Relaxed structures: CoCu2Al2

In CoCu2Al2, one Al atom in 14 (next to 9 Al and 3 Co) was replaced by Si, Ga or In. All runs used one cell of 35 atoms, in which the atoms and the lattice relaxed.

CoCu2Al2 (R3m), spin-polarized, relaxed in r2SCAN:
{"group": "R3m", "cell": {"a": 2.684, "c": 30.884}, "sites": [["Al", "3a", 0, 0, 0.404], ["Al", "3a", 0, 0, 0.9938], ["Co", "3a", 0, 0, 0.5984], ["Cu", "3a", 0, 0, 0.2008], ["Cu", "3a", 0, 0, 0.803]]}

CoCu2Al2 (R3m), spin-polarized, relaxed in PBEsol:
{"group": "R3m", "cell": {"a": 2.677, "c": 30.493}, "sites": [["Al", "3a", 0, 0, 0.4038], ["Al", "3a", 0, 0, 0.9927], ["Co", "3a", 0, 0, 0.5988], ["Cu", "3a", 0, 0, 0.2015], ["Cu", "3a", 0, 0, 0.8032]]}

Si substituting for Al (next to 9 Al and 3 Co) in CoCu2Al2 (R3m), 1 in 14, spin-polarized, relaxed in r2SCAN:
{"group": "R3", "cell": {"a": 7.09, "c": 30.786}, "sites": [["Al", "3a", 0, 0, 0.5956], ["Al", "9b", 0.047, 0.2382, 0.2626], ["Al", "9b", 0.0498, 0.2398, 0.6725], ["Al", "9b", 0.1425, 0.7154, 0.006], ["Al", "9b", 0.1428, 0.7141, 0.5967], ["Co", "3a", 0, 0, 0.4015], ["Co", "9b", 0.0472, 0.236, 0.0671], ["Co", "9b", 0.147, 0.7189, 0.4017], ["Cu", "3a", 0, 0, 0.1971], ["Cu", "3a", 0, 0, 0.7994], ["Cu", "9b", 0.0448, 0.2371, 0.4658], ["Cu", "9b", 0.0468, 0.2374, 0.8639], ["Cu", "9b", 0.1413, 0.7139, 0.1971], ["Cu", "9b", 0.1429, 0.7149, 0.7988], ["Si", "3a", 0, 0, 0.0097]]}

Si substituting for Al (next to 9 Al and 3 Co) in CoCu2Al2 (R3m), 1 in 14, spin-polarized, relaxed in PBEsol:
{"group": "R3", "cell": {"a": 7.076, "c": 30.387}, "sites": [["Al", "3a", 0, 0, 0.4042], ["Al", "9b", 0.0474, 0.8096, 0.0696], ["Al", "9b", 0.0482, 0.8089, 0.6595], ["Al", "9b", 0.1424, 0.4285, 0.4037], ["Al", "9b", 0.1432, 0.4271, 0.9931], ["Co", "3a", 0, 0, 0.5991], ["Co", "9b", 0.0503, 0.8134, 0.2657], ["Co", "9b", 0.144, 0.4304, 0.5997], ["Cu", "3a", 0, 0, 0.2013], ["Cu", "3a", 0, 0, 0.8032], ["Cu", "9b", 0.0477, 0.8084, 0.4699], ["Cu", "9b", 0.0479, 0.8092, 0.8684], ["Cu", "9b", 0.1418, 0.4289, 0.2016], ["Cu", "9b", 0.1429, 0.4289, 0.8031], ["Si", "3a", 0, 0, 0.9888]]}

Ga substituting for Al (next to 9 Al and 3 Co) in CoCu2Al2 (R3m), 1 in 14, spin-polarized, relaxed in r2SCAN:
{"group": "R3", "cell": {"a": 7.101, "c": 30.908}, "sites": [["Al", "3a", 0, 0, 0.4039], ["Al", "9b", 0.0469, 0.8089, 0.6603], ["Al", "9b", 0.0479, 0.8088, 0.0712], ["Al", "9b", 0.1424, 0.4287, 0.4039], ["Al", "9b", 0.1432, 0.4286, 0.9938], ["Co", "3a", 0, 0, 0.5984], ["Co", "9b", 0.0484, 0.8108, 0.2651], ["Co", "9b", 0.1414, 0.4268, 0.598], ["Cu", "3a", 0, 0, 0.2009], ["Cu", "3a", 0, 0, 0.8028], ["Cu", "9b", 0.0476, 0.8096, 0.8675], ["Cu", "9b", 0.0492, 0.8109, 0.4697], ["Cu", "9b", 0.1429, 0.4287, 0.803], ["Cu", "9b", 0.1437, 0.4282, 0.2008], ["Ga", "3a", 0, 0, 0.9943]]}

Ga substituting for Al (next to 9 Al and 3 Co) in CoCu2Al2 (R3m), 1 in 14, spin-polarized, relaxed in PBEsol:
{"group": "R3", "cell": {"a": 7.083, "c": 30.521}, "sites": [["Al", "3a", 0, 0, 0.5963], ["Al", "9b", 0.0471, 0.238, 0.2631], ["Al", "9b", 0.0478, 0.2382, 0.6739], ["Al", "9b", 0.1421, 0.7145, 0.5959], ["Al", "9b", 0.1425, 0.714, 0.0073], ["Co", "3a", 0, 0, 0.4013], ["Co", "9b", 0.0478, 0.239, 0.0682], ["Co", "9b", 0.1435, 0.7147, 0.4012], ["Cu", "3a", 0, 0, 0.197], ["Cu", "3a", 0, 0, 0.7985], ["Cu", "9b", 0.0476, 0.2379, 0.8634], ["Cu", "9b", 0.0481, 0.2385, 0.4652], ["Cu", "9b", 0.1427, 0.7142, 0.7986], ["Cu", "9b", 0.144, 0.7157, 0.1967], ["Ga", "3a", 0, 0, 0.0066]]}

In substituting for Al (next to 9 Al and 3 Co) in CoCu2Al2 (R3m), 1 in 14, spin-polarized, relaxed in r2SCAN:
{"group": "R3", "cell": {"a": 7.159, "c": 31.019}, "sites": [["Al", "3a", 0, 0, 0.4037], ["Al", "9b", 0.0413, 0.8097, 0.6598], ["Al", "9b", 0.049, 0.8065, 0.0737], ["Al", "9b", 0.1412, 0.4292, 0.4036], ["Al", "9b", 0.1438, 0.4349, 0.9935], ["Co", "3a", 0, 0, 0.5978], ["Co", "9b", 0.0436, 0.8073, 0.2651], ["Co", "9b", 0.1318, 0.4153, 0.5962], ["Cu", "3a", 0, 0, 0.2013], ["Cu", "3a", 0, 0, 0.8024], ["Cu", "9b", 0.0462, 0.8107, 0.8672], ["Cu", "9b", 0.0557, 0.8167, 0.4699], ["Cu", "9b", 0.1434, 0.4277, 0.8037], ["Cu", "9b", 0.1506, 0.4265, 0.2003], ["In", "3a", 0, 0, 0.9958]]}

In substituting for Al (next to 9 Al and 3 Co) in CoCu2Al2 (R3m), 1 in 14, spin-polarized, relaxed in PBEsol:
{"group": "R3", "cell": {"a": 7.151, "c": 30.574}, "sites": [["Al", "3a", 0, 0, 0.4041], ["Al", "9b", 0.0412, 0.8093, 0.6593], ["Al", "9b", 0.0492, 0.8075, 0.0728], ["Al", "9b", 0.1413, 0.4294, 0.4036], ["Al", "9b", 0.1438, 0.4344, 0.993], ["Co", "3a", 0, 0, 0.5976], ["Co", "9b", 0.0427, 0.8061, 0.2655], ["Co", "9b", 0.1183, 0.3976, 0.5968], ["Cu", "3a", 0, 0, 0.2019], ["Cu", "3a", 0, 0, 0.8029], ["Cu", "9b", 0.0469, 0.8141, 0.8687], ["Cu", "9b", 0.0578, 0.8156, 0.47], ["Cu", "9b", 0.1453, 0.4281, 0.8041], ["Cu", "9b", 0.1557, 0.426, 0.2002], ["In", "3a", 0, 0, 0.9917]]}
